Relaxed structures: TaVN

In TaVN, one Ta atom in 9 was replaced by Nb, Mo or Bi. All runs used one cell of 27 atoms, in which the atoms and the lattice relaxed.

TaVN (P3m1), relaxed in r2SCAN+SOC:
{"group": "P3m1", "cell": {"a": 2.991, "c": 4.633}, "sites": [["N", "1a", 0, 0, 0.983], ["Ta", "1c", "2/3", "1/3", 0.26], ["V", "1b", "1/3", "2/3", 0.757]]}

TaVN (P3m1), relaxed in HSE06:
{"group": "P3m1", "cell": {"a": 2.987, "c": 4.589}, "sites": [["N", "1a", 0, 0, 0.9814], ["Ta", "1c", "2/3", "1/3", 0.258], ["V", "1b", "1/3", "2/3", 0.7606]]}

Nb substituting for Ta in TaVN (P3m1), 1 in 9, relaxed in r2SCAN:
{"group": "R3m", "cell": {"a": 8.977, "c": 13.918}, "sites": [["N", "9b", 0.2211, 0.4421, 0.438], ["N", "9b", 0.222, 0.444, 0.7722], ["N", "9b", 0.2221, 0.1111, 0.4389], ["Nb", "3a", 0, 0, 0.8636], ["Ta", "3a", 0, 0, 0.1974], ["Ta", "3a", 0, 0, 0.5313], ["Ta", "18c", 0.0003, 0.3335, 0.5312], ["V", "9b", 0.1106, 0.5553, 0.6974], ["V", "9b", 0.1108, 0.2217, 0.3632], ["V", "9b", 0.1109, 0.2217, 0.6972]]}

Nb substituting for Ta in TaVN (P3m1), 1 in 9, relaxed in PBEsol:
{"group": "R3m", "cell": {"a": 8.957, "c": 13.783}, "sites": [["N", "9b", 0.2213, 0.4425, 0.7713], ["N", "9b", 0.222, 0.444, 0.1052], ["N", "9b", 0.2222, 0.4444, 0.4386], ["Nb", "3a", 0, 0, 0.1961], ["Ta", "3a", 0, 0, 0.5302], ["Ta", "3a", 0, 0, 0.864], ["Ta", "18c", 0.0002, 0.3335, 0.8639], ["V", "9b", 0.1107, 0.5553, 0.0314], ["V", "9b", 0.1108, 0.2217, 0.6975], ["V", "9b", 0.1109, 0.2217, 0.0314]]}

Nb substituting for Ta in TaVN (P3m1), 1 in 9, relaxed in r2SCAN+SOC:
{"group": "R3m", "cell": {"a": 8.976, "c": 13.906}, "sites": [["N", "9b", 0.221, 0.442, 0.4381], ["N", "9b", 0.222, 0.444, 0.7723], ["N", "9b", 0.2221, 0.1111, 0.439], ["Nb", "3a", 0, 0, 0.8637], ["Ta", "3a", 0, 0, 0.1974], ["Ta", "3a", 0, 0, 0.5313], ["Ta", "18c", 0.0002, 0.3335, 0.5312], ["V", "9b", 0.1106, 0.5553, 0.6973], ["V", "9b", 0.1108, 0.2217, 0.3631], ["V", "9b", 0.1109, 0.2217, 0.6972]]}

Nb substituting for Ta in TaVN (P3m1), 1 in 9, relaxed in HSE06:
{"group": "R3m", "cell": {"a": 8.962, "c": 13.772}, "sites": [["N", "9b", 0.2212, 0.4423, 0.4377], ["N", "9b", 0.222, 0.444, 0.7717], ["N", "9b", 0.2222, 0.4443, 0.1051], ["Nb", "3a", 0, 0, 0.8624], ["Ta", "3a", 0, 0, 0.1966], ["Ta", "3a", 0, 0, 0.5306], ["Ta", "18c", 0.0003, 0.3336, 0.5306], ["V", "9b", 0.1105, 0.5553, 0.6983], ["V", "9b", 0.1109, 0.2218, 0.6984], ["V", "9b", 0.1109, 0.2219, 0.3644]]}

Mo substituting for Ta in TaVN (P3m1), 1 in 9, relaxed in r2SCAN:
{"group": "R3m", "cell": {"a": 8.953, "c": 13.895}, "sites": [["Mo", "3a", 0, 0, 0.196], ["N", "9b", 0.2206, 0.4412, 0.771], ["N", "9b", 0.2215, 0.443, 0.1057], ["N", "9b", 0.2217, 0.4435, 0.439], ["Ta", "3a", 0, 0, 0.5307], ["Ta", "3a", 0, 0, 0.8652], ["Ta", "18c", 0.0021, 0.3352, 0.8649], ["V", "9b", 0.1097, 0.2194, 0.0316], ["V", "9b", 0.1104, 0.2208, 0.6955], ["V", "9b", 0.1108, 0.2215, 0.3635]]}

Mo substituting for Ta in TaVN (P3m1), 1 in 9, relaxed in PBEsol:
{"group": "R3m", "cell": {"a": 8.937, "c": 13.751}, "sites": [["Mo", "3a", 0, 0, 0.1947], ["N", "9b", 0.2208, 0.4417, 0.7711], ["N", "9b", 0.2216, 0.4431, 0.1053], ["N", "9b", 0.2217, 0.4434, 0.4388], ["Ta", "3a", 0, 0, 0.5302], ["Ta", "3a", 0, 0, 0.8645], ["Ta", "18c", 0.0017, 0.3349, 0.8643], ["V", "9b", 0.1097, 0.2195, 0.0323], ["V", "9b", 0.1104, 0.2208, 0.6966], ["V", "9b", 0.1107, 0.2214, 0.364]]}

Mo substituting for Ta in TaVN (P3m1), 1 in 9, relaxed in r2SCAN+SOC:
{"group": "R3m", "cell": {"a": 8.952, "c": 13.888}, "sites": [["Mo", "3a", 0, 0, 0.1959], ["N", "9b", 0.2205, 0.441, 0.771], ["N", "9b", 0.2215, 0.443, 0.1057], ["N", "9b", 0.2218, 0.4436, 0.4391], ["Ta", "3a", 0, 0, 0.5305], ["Ta", "3a", 0, 0, 0.8652], ["Ta", "18c", 0.0021, 0.3351, 0.8649], ["V", "9b", 0.1097, 0.2195, 0.0316], ["V", "9b", 0.1104, 0.2209, 0.6955], ["V", "9b", 0.1108, 0.2216, 0.3634]]}

Mo substituting for Ta in TaVN (P3m1), 1 in 9, relaxed in HSE06:
{"group": "R3m", "cell": {"a": 8.94, "c": 13.743}, "sites": [["Mo", "3a", 0, 0, 0.1944], ["N", "9b", 0.2206, 0.4411, 0.7705], ["N", "9b", 0.2214, 0.4427, 0.1052], ["N", "9b", 0.2217, 0.4433, 0.4385], ["Ta", "3a", 0, 0, 0.5297], ["Ta", "3a", 0, 0, 0.8646], ["Ta", "18c", 0.002, 0.3353, 0.8645], ["V", "9b", 0.1096, 0.2193, 0.0329], ["V", "9b", 0.1104, 0.2209, 0.6965], ["V", "9b", 0.111, 0.2219, 0.3645]]}

Bi substituting for Ta in TaVN (P3m1), 1 in 9, relaxed in r2SCAN:
{"group": "R3m", "cell": {"a": 8.947, "c": 14.378}, "sites": [["Bi", "3a", 0, 0, 0.9071], ["N", "9b", 0.215, 0.1075, 0.4399], ["N", "9b", 0.2196, 0.4392, 0.4275], ["N", "9b", 0.2206, 0.4412, 0.7731], ["Ta", "3a", 0, 0, 0.1975], ["Ta", "3a", 0, 0, 0.5301], ["Ta", "18c", 0.0051, 0.3356, 0.5273], ["V", "9b", 0.1, 0.55, 0.7084], ["V", "9b", 0.1093, 0.2185, 0.359], ["V", "9b", 0.111, 0.222, 0.6925]]}

Bi substituting for Ta in TaVN (P3m1), 1 in 9, relaxed in PBEsol:
{"group": "R3m", "cell": {"a": 8.927, "c": 14.218}, "sites": [["Bi", "3a", 0, 0, 0.9058], ["N", "9b", 0.2151, 0.1075, 0.4396], ["N", "9b", 0.2208, 0.4416, 0.4282], ["N", "9b", 0.221, 0.442, 0.7729], ["Ta", "3a", 0, 0, 0.1971], ["Ta", "3a", 0, 0, 0.5299], ["Ta", "18c", 0.0046, 0.3351, 0.5266], ["V", "9b", 0.1008, 0.5504, 0.7079], ["V", "9b", 0.1093, 0.2186, 0.3607], ["V", "9b", 0.1103, 0.5552, 0.3599]]}

Bi substituting for Ta in TaVN (P3m1), 1 in 9, relaxed in r2SCAN+SOC:
{"group": "R3m", "cell": {"a": 8.947, "c": 14.363}, "sites": [["Bi", "3a", 0, 0, 0.9079], ["N", "9b", 0.2148, 0.1074, 0.4401], ["N", "9b", 0.2194, 0.4389, 0.4277], ["N", "9b", 0.2206, 0.4412, 0.7729], ["Ta", "3a", 0, 0, 0.1972], ["Ta", "3a", 0, 0, 0.5302], ["Ta", "18c", 0.0051, 0.3356, 0.5272], ["V", "9b", 0.0991, 0.5495, 0.7083], ["V", "9b", 0.1092, 0.2184, 0.3588], ["V", "9b", 0.1108, 0.2215, 0.6926]]}

Bi substituting for Ta in TaVN (P3m1), 1 in 9, relaxed in HSE06:
{"group": "R3m", "cell": {"a": 8.94, "c": 14.208}, "sites": [["Bi", "3a", 0, 0, 0.2418], ["N", "9b", 0.2126, 0.1063, 0.7724], ["N", "9b", 0.2207, 0.4415, 0.1061], ["N", "9b", 0.221, 0.442, 0.7608], ["Ta", "3a", 0, 0, 0.5312], ["Ta", "3a", 0, 0, 0.863], ["Ta", "18c", 0.005, 0.3352, 0.8591], ["V", "9b", 0.0999, 0.55, 0.0433], ["V", "9b", 0.1092, 0.2184, 0.6937], ["V", "9b", 0.1108, 0.5554, 0.6934]]}
